Relaxed structures: VReS4

Biaxial strain was applied to a sheet of VReS4 in its plane. Positive strain is tensile. Only the atoms relaxed in the strained cells.

A sheet of VReS4, relaxed in AM05 (SIESTA):
6
Lattice="5.3579 0 0 0 3.0864 0 0 0 16.2617" pbc="T T F"
S 1.758 0 6.599
S 4.486 1.543 6.596
Re 3.553 0 8.131
V 0.888 1.543 8.131
S 1.758 0 9.662
S 4.486 1.543 9.666

A sheet of VReS4, -2% biaxial strain in its plane, relaxed in r2SCAN (VASP):
6
Lattice="5.3212 0 0 0 3.0603 0 0 0 16.2617" pbc="T T F"
S 1.742 0 6.6
S 4.458 1.53 6.592
Re 3.533 0 8.131
V 0.876 1.53 8.131
S 1.742 0 9.661
S 4.458 1.53 9.67

A sheet of VReS4, -2% biaxial strain in its plane, relaxed in PBEsol (GPAW):
6
Lattice="5.2461 0 0 0 3.021 0 0 0 16.2617" pbc="T T F"
S 1.718 0 6.588
S 4.394 1.51 6.581
Re 3.481 0 8.131
V 0.868 1.51 8.131
S 1.718 0 9.674
S 4.394 1.51 9.681

A sheet of VReS4, -2% biaxial strain in its plane, relaxed in AM05 (SIESTA):
6
Lattice="5.2508 0 0 0 3.0247 0 0 0 16.2617" pbc="T T F"
S 1.72 0 6.58
S 4.398 1.512 6.573
Re 3.483 0 8.131
V 0.868 1.512 8.131
S 1.72 0 9.682
S 4.398 1.512 9.688

A sheet of VReS4, -1% biaxial strain in its plane, relaxed in r2SCAN (VASP):
6
Lattice="5.3755 0 0 0 3.0916 0 0 0 16.2617" pbc="T T F"
S 1.762 0 6.61
S 4.503 1.546 6.603
Re 3.569 0 8.131
V 0.885 1.546 8.131
S 1.762 0 9.652
S 4.503 1.546 9.659

A sheet of VReS4, -1% biaxial strain in its plane, relaxed in PBEsol (GPAW):
6
Lattice="5.2996 0 0 0 3.0518 0 0 0 16.2617" pbc="T T F"
S 1.737 0 6.598
S 4.438 1.526 6.592
Re 3.516 0 8.131
V 0.877 1.526 8.131
S 1.737 0 9.664
S 4.438 1.526 9.67

A sheet of VReS4, -1% biaxial strain in its plane, relaxed in AM05 (SIESTA):
6
Lattice="5.3044 0 0 0 3.0556 0 0 0 16.2617" pbc="T T F"
S 1.739 0 6.59
S 4.442 1.528 6.585
Re 3.519 0 8.131
V 0.878 1.528 8.131
S 1.739 0 9.672
S 4.442 1.528 9.677

A sheet of VReS4, +1% biaxial strain in its plane, relaxed in r2SCAN (VASP):
6
Lattice="5.4841 0 0 0 3.154 0 0 0 16.2617" pbc="T T F"
S 1.8 0 6.628
S 4.591 1.577 6.624
Re 3.64 0 8.131
V 0.905 1.577 8.131
S 1.8 0 9.634
S 4.591 1.577 9.638

A sheet of VReS4, +1% biaxial strain in its plane, relaxed in PBEsol (GPAW):
6
Lattice="5.4067 0 0 0 3.1134 0 0 0 16.2617" pbc="T T F"
S 1.775 0 6.617
S 4.525 1.557 6.614
Re 3.586 0 8.131
V 0.896 1.557 8.131
S 1.775 0 9.644
S 4.525 1.557 9.648

A sheet of VReS4, +1% biaxial strain in its plane, relaxed in AM05 (SIESTA):
6
Lattice="5.4116 0 0 0 3.1173 0 0 0 16.2617" pbc="T T F"
S 1.776 0 6.609
S 4.529 1.559 6.607
Re 3.588 0 8.131
V 0.897 1.559 8.131
S 1.776 0 9.653
S 4.529 1.559 9.655

A sheet of VReS4, +2% biaxial strain in its plane, relaxed in r2SCAN (VASP):
6
Lattice="5.5384 0 0 0 3.1853 0 0 0 16.2617" pbc="T T F"
S 1.82 0 6.636
S 4.634 1.593 6.634
Re 3.675 0 8.131
V 0.914 1.593 8.131
S 1.82 0 9.626
S 4.634 1.593 9.628

A sheet of VReS4, +2% biaxial strain in its plane, relaxed in PBEsol (GPAW):
6
Lattice="5.4602 0 0 0 3.1443 0 0 0 16.2617" pbc="T T F"
S 1.794 0 6.627
S 4.568 1.572 6.624
Re 3.622 0 8.131
V 0.905 1.572 8.131
S 1.794 0 9.635
S 4.568 1.572 9.637

A sheet of VReS4, +2% biaxial strain in its plane, relaxed in AM05 (SIESTA):
6
Lattice="5.4652 0 0 0 3.1482 0 0 0 16.2617" pbc="T T F"
S 1.796 0 6.618
S 4.573 1.574 6.617
Re 3.623 0 8.131
V 0.907 1.574 8.131
S 1.796 0 9.644
S 4.573 1.574 9.644
